Relaxed structures: Ag2ZnPbS4

In Ag2ZnPbS4, every S atom was replaced by O, Se or Te. Each began in the structure of Ag2ZnPbS4, and the atoms and the lattice relaxed within its symmetry.

Ag2ZnPbS4 (I-4), relaxed in GAM (VASP):
{"group": "I-4", "cell": {"a": 6.016, "c": 11.35}, "sites": [["Ag", "2a", 0, 0, 0], ["Ag", "2d", 0, 0.5, 0.75], ["Pb", "2c", 0, 0.5, 0.25], ["S", "8g", 0.2247, 0.239, 0.3814], ["Zn", "2b", 0, 0, 0.5]]}

Ag2ZnPbS4 (I-4), relaxed in PBE0-1/3 (VASP):
{"group": "I-4", "cell": {"a": 5.855, "c": 11.075}, "sites": [["Ag", "2a", 0, 0, 0], ["Ag", "2d", 0, 0.5, 0.75], ["Pb", "2c", 0, 0.5, 0.25], ["S", "8g", 0.2286, 0.2406, 0.3806], ["Zn", "2b", 0, 0, 0.5]]}

Ag2ZnPbO4 (I-4), relaxed in PBEsol (our DFT code):
{"group": "I-4", "cell": {"a": 5.234, "c": 8.911}, "sites": [["Ag", "2a", 0, 0, 0], ["Ag", "2d", 0, 0.5, 0.75], ["O", "8g", 0.2064, 0.2358, 0.3816], ["Pb", "2c", 0, 0.5, 0.25], ["Zn", "2b", 0, 0, 0.5]]}

Ag2ZnPbO4 (I-4), relaxed in GAM (VASP) (doubtful: it relaxed to a cell whose proportions differ from the given one's by over 8%):
{"group": "I-4", "cell": {"a": 5.372, "c": 9.477}, "sites": [["Ag", "2a", 0, 0, 0], ["Ag", "2d", 0, 0.5, 0.75], ["O", "8g", 0.1928, 0.2409, 0.3795], ["Pb", "2c", 0, 0.5, 0.25], ["Zn", "2b", 0, 0, 0.5]]}

Ag2ZnPbO4 (I-4), relaxed in HSE06 (our DFT code):
{"group": "I-4", "cell": {"a": 5.274, "c": 9.097}, "sites": [["Ag", "2a", 0, 0, 0], ["Ag", "2d", 0, 0.5, 0.75], ["O", "8g", 0.1921, 0.2425, 0.3793], ["Pb", "2c", 0, 0.5, 0.25], ["Zn", "2b", 0, 0, 0.5]]}

Ag2ZnPbSe4 (I-4), relaxed in GAM (VASP):
{"group": "I-4", "cell": {"a": 6.318, "c": 12.089}, "sites": [["Ag", "2a", 0, 0, 0], ["Ag", "2d", 0, 0.5, 0.75], ["Pb", "2c", 0, 0.5, 0.25], ["Se", "8g", 0.2335, 0.2372, 0.3826], ["Zn", "2b", 0, 0, 0.5]]}

Ag2ZnPbSe4 (I-4), relaxed in PBE0-1/3 (VASP):
{"group": "I-4", "cell": {"a": 6.099, "c": 11.628}, "sites": [["Ag", "2a", 0, 0, 0], ["Ag", "2d", 0, 0.5, 0.75], ["Pb", "2c", 0, 0.5, 0.25], ["Se", "8g", 0.2337, 0.24, 0.3813], ["Zn", "2b", 0, 0, 0.5]]}

Ag2ZnPbSe4 (I-4), relaxed in HSE06 (our DFT code):
{"group": "I-4", "cell": {"a": 6.113, "c": 11.722}, "sites": [["Ag", "2a", 0, 0, 0], ["Ag", "2d", 0, 0.5, 0.75], ["Pb", "2c", 0, 0.5, 0.25], ["Se", "8g", 0.2364, 0.2383, 0.382], ["Zn", "2b", 0, 0, 0.5]]}

Ag2ZnPbTe4 (I-4), relaxed in PBEsol (our DFT code):
{"group": "I-4", "cell": {"a": 6.363, "c": 12.619}, "sites": [["Ag", "2a", 0, 0, 0], ["Ag", "2d", 0, 0.5, 0.75], ["Pb", "2c", 0, 0.5, 0.25], ["Te", "8g", 0.2309, 0.7447, 0.6154], ["Zn", "2b", 0, 0, 0.5]]}

Ag2ZnPbTe4 (I-4), relaxed in GAM (VASP):
{"group": "I-4", "cell": {"a": 6.699, "c": 13.099}, "sites": [["Ag", "2a", 0, 0, 0], ["Ag", "2d", 0, 0.5, 0.75], ["Pb", "2c", 0, 0.5, 0.25], ["Te", "8g", 0.2352, 0.7555, 0.6168], ["Zn", "2b", 0, 0, 0.5]]}

Ag2ZnPbTe4 (I-4), relaxed in HSE06 (our DFT code):
{"group": "I-4", "cell": {"a": 6.474, "c": 12.663}, "sites": [["Ag", "2a", 0, 0, 0], ["Ag", "2d", 0, 0.5, 0.75], ["Pb", "2c", 0, 0.5, 0.25], ["Te", "8g", 0.2369, 0.7538, 0.6175], ["Zn", "2b", 0, 0, 0.5]]}

Ag2ZnPbSe4 (I-4), held on the lattice of Ag2ZnPbS4, relaxed in r2SCAN (our DFT code):
{"group": "I-4", "cell": {"a": 5.838, "c": 11.134}, "sites": [["Ag", "2a", 0, 0, 0], ["Ag", "2d", 0, 0.5, 0.75], ["Pb", "2c", 0, 0.5, 0.25], ["Se", "8g", 0.2324, 0.7565, 0.6156], ["Zn", "2b", 0, 0, 0.5]]}

Ag2ZnPbSe4 (I-4), held on the lattice of Ag2ZnPbS4, relaxed in PBEsol (our DFT code):
{"group": "I-4", "cell": {"a": 5.743, "c": 11.152}, "sites": [["Ag", "2a", 0, 0, 0], ["Ag", "2d", 0, 0.5, 0.75], ["Pb", "2c", 0, 0.5, 0.25], ["Se", "8g", 0.2306, 0.7517, 0.615], ["Zn", "2b", 0, 0, 0.5]]}

Ag2ZnPbSe4 (I-4), held on the lattice of Ag2ZnPbS4, relaxed in GAM (VASP):
{"group": "I-4", "cell": {"a": 6.017, "c": 11.349}, "sites": [["Ag", "2a", 0, 0, 0], ["Ag", "2d", 0, 0.5, 0.75], ["Pb", "2c", 0, 0.5, 0.25], ["Se", "8g", 0.235, 0.7609, 0.6165], ["Zn", "2b", 0, 0, 0.5]]}

Ag2ZnPbSe4 (I-4), held on the lattice of Ag2ZnPbS4, relaxed in HSE06 (our DFT code):
{"group": "I-4", "cell": {"a": 5.864, "c": 11.148}, "sites": [["Ag", "2a", 0, 0, 0], ["Ag", "2d", 0, 0.5, 0.75], ["Pb", "2c", 0, 0.5, 0.25], ["Se", "8g", 0.2356, 0.7587, 0.6169], ["Zn", "2b", 0, 0, 0.5]]}
